Relaxed structures: Pb2ZrTiO6

In Pb2ZrTiO6, every Pb atom was replaced by Ge, Sr or Ba. Each began in the structure of Pb2ZrTiO6, and the atoms and the lattice relaxed within its symmetry.

Pb2ZrTiO6 (I4mm), relaxed in LDA (VASP):
{"group": "I4mm", "cell": {"a": 5.629, "c": 8.19}, "sites": [["O", "2a", 0, 0, 0.0035], ["O", "2a", 0, 0, 0.5202], ["O", "8c", 0.2424, 0.2424, 0.7476], ["Pb", "4b", 0, 0.5, 0.0569], ["Ti", "2a", 0, 0, 0.7804], ["Zr", "2a", 0, 0, 0.2821]]}

Ge2ZrTiO6 (I4mm), unstable to distortion according to a learned potential, relaxed in LDA (VASP):
{"group": "I4mm", "cell": {"a": 5.382, "c": 8.739}, "sites": [["Ge", "4b", 0, 0.5, 0.0963], ["O", "2a", 0, 0, 0.5192], ["O", "2a", 0, 0, 0.9836], ["O", "8c", 0.2462, 0.2462, 0.7259], ["Ti", "2a", 0, 0, 0.7857], ["Zr", "2a", 0, 0, 0.3054]]}

Ba2ZrTiO6 (I4mm), held on the lattice of Pb2ZrTiO6, relaxed in LDA (VASP):
{"group": "I4mm", "cell": {"a": 5.629, "c": 8.19}, "sites": [["Ba", "4b", 0, 0.5, 0.019], ["O", "2a", 0, 0, 0.0124], ["O", "2a", 0, 0, 0.5257], ["O", "8c", 0.2421, 0.2421, 0.769], ["Ti", "2a", 0, 0, 0.769], ["Zr", "2a", 0, 0, 0.269]]}
